Relaxed structures: TaC

Superlattices of TaC and ZrC were built with (111) interfaces. Each has n planes of Ta and then n of Zr, and n was varied. Each stands free: its atoms and lattice relaxed, so the two kinds of layer share one in-plane lattice. The two pure crystals are given unstrained, in the same structure.

TaC (Fm-3m), relaxed in rMS-RPBEl (VASP):
{"group": "Fm-3m", "cell": {"a": 4.461}, "sites": [["C", "4b", 0, 0, 0.5], ["Ta", "4a", 0, 0, 0]]}

ZrTaC2 (R-3m), 1 + 1 superlattice, relaxed in r2SCAN (our DFT code):
{"group": "R-3m", "cell": {"a": 3.231, "c": 15.912}, "sites": [["C", "6c", 0, 0, 0.2452], ["Ta", "3b", 0, 0, 0.5], ["Zr", "3a", 0, 0, 0]]}

ZrTaC2 (R-3m), 1 + 1 superlattice, relaxed in PBEsol (our DFT code):
{"group": "R-3m", "cell": {"a": 3.209, "c": 15.802}, "sites": [["C", "6c", 0, 0, 0.2454], ["Ta", "3b", 0, 0, 0.5], ["Zr", "3a", 0, 0, 0]]}

ZrTaC2 (R-3m), 1 + 1 superlattice, relaxed in LDA (GPAW):
{"group": "R-3m", "cell": {"a": 3.186, "c": 15.689}, "sites": [["C", "6c", 0, 0, 0.2455], ["Ta", "3b", 0, 0, 0.5], ["Zr", "3a", 0, 0, 0]]}

ZrTaC2 (R-3m), 1 + 1 superlattice, relaxed in r2SCAN+rVV10 (our DFT code):
{"group": "R-3m", "cell": {"a": 3.225, "c": 15.886}, "sites": [["C", "6c", 0, 0, 0.2452], ["Ta", "3b", 0, 0, 0.5], ["Zr", "3a", 0, 0, 0]]}

ZrTaC2 (R-3m), 1 + 1 superlattice, relaxed in rMS-RPBEl (VASP):
{"group": "R-3m", "cell": {"a": 3.231, "c": 15.909}, "sites": [["C", "6c", 0, 0, 0.2453], ["Ta", "3b", 0, 0, 0.5], ["Zr", "3a", 0, 0, 0]]}

ZrTaC2 (R-3m), 1 + 1 superlattice, relaxed in HSE06 (our DFT code):
{"group": "R-3m", "cell": {"a": 3.218, "c": 15.853}, "sites": [["C", "6c", 0, 0, 0.2454], ["Ta", "3b", 0, 0, 0.5], ["Zr", "3a", 0, 0, 0]]}

ZrTaC2 (R-3m), 1 + 1 superlattice, relaxed in rev-vdW-DF2 (CP2K):
{"group": "R-3m", "cell": {"a": 3.219, "c": 15.858}, "sites": [["C", "6c", 0, 0, 0.2451], ["Ta", "3b", 0, 0, 0.5], ["Zr", "3a", 0, 0, 0]]}

ZrTaC2 (R-3m), 2 + 2 superlattice, relaxed in r2SCAN (our DFT code):
{"group": "R-3m", "cell": {"a": 3.237, "c": 31.776}, "sites": [["C", "3a", 0, 0, 0], ["C", "3b", 0, 0, 0.5], ["C", "6c", 0, 0, 0.2456], ["Ta", "6c", 0, 0, 0.1268], ["Zr", "6c", 0, 0, 0.3763]]}

ZrTaC2 (R-3m), 2 + 2 superlattice, relaxed in PBEsol (our DFT code):
{"group": "R-3m", "cell": {"a": 3.214, "c": 31.565}, "sites": [["C", "3a", 0, 0, 0], ["C", "3b", 0, 0, 0.5], ["C", "6c", 0, 0, 0.2542], ["Ta", "6c", 0, 0, 0.3733], ["Zr", "6c", 0, 0, 0.1237]]}

ZrTaC2 (R-3m), 2 + 2 superlattice, relaxed in rMS-RPBEl (VASP):
{"group": "R-3m", "cell": {"a": 3.238, "c": 31.768}, "sites": [["C", "3a", 0, 0, 0], ["C", "3b", 0, 0, 0.5], ["C", "6c", 0, 0, 0.2543], ["Ta", "6c", 0, 0, 0.3731], ["Zr", "6c", 0, 0, 0.1236]]}

ZrTaC2 (P-3m1), 3 + 3 superlattice, relaxed in r2SCAN (our DFT code):
{"group": "P-3m1", "cell": {"a": 3.238, "c": 15.885}, "sites": [["C", "2c", 0, 0, 0.2624], ["C", "2d", "1/3", "2/3", 0.0873], ["C", "2d", "1/3", "2/3", 0.5797], ["Ta", "1b", 0, 0, 0.5], ["Ta", "2d", "1/3", "2/3", 0.3403], ["Zr", "1a", 0, 0, 0], ["Zr", "2d", "1/3", "2/3", 0.8277]]}

ZrTaC2 (P-3m1), 3 + 3 superlattice, relaxed in PBEsol (our DFT code):
{"group": "P-3m1", "cell": {"a": 3.216, "c": 15.777}, "sites": [["C", "2c", 0, 0, 0.2618], ["C", "2d", "1/3", "2/3", 0.0871], ["C", "2d", "1/3", "2/3", 0.5799], ["Ta", "1b", 0, 0, 0.5], ["Ta", "2d", "1/3", "2/3", 0.3401], ["Zr", "1a", 0, 0, 0], ["Zr", "2d", "1/3", "2/3", 0.8277]]}

ZrTaC2 (P-3m1), 3 + 3 superlattice, relaxed in rMS-RPBEl (VASP):
{"group": "P-3m1", "cell": {"a": 3.239, "c": 15.88}, "sites": [["C", "2c", 0, 0, 0.2624], ["C", "2d", "1/3", "2/3", 0.0873], ["C", "2d", "1/3", "2/3", 0.5797], ["Ta", "1b", 0, 0, 0.5], ["Ta", "2d", "1/3", "2/3", 0.3406], ["Zr", "1a", 0, 0, 0], ["Zr", "2d", "1/3", "2/3", 0.8274]]}

ZrC (Fm-3m), relaxed in r2SCAN+rVV10 (our DFT code):
{"group": "Fm-3m", "cell": {"a": 4.703}, "sites": [["C", "4b", 0, 0, 0.5], ["Zr", "4a", 0, 0, 0]]}

ZrC (Fm-3m), relaxed in rMS-RPBEl (VASP):
{"group": "Fm-3m", "cell": {"a": 4.713}, "sites": [["C", "4b", 0, 0, 0.5], ["Zr", "4a", 0, 0, 0]]}
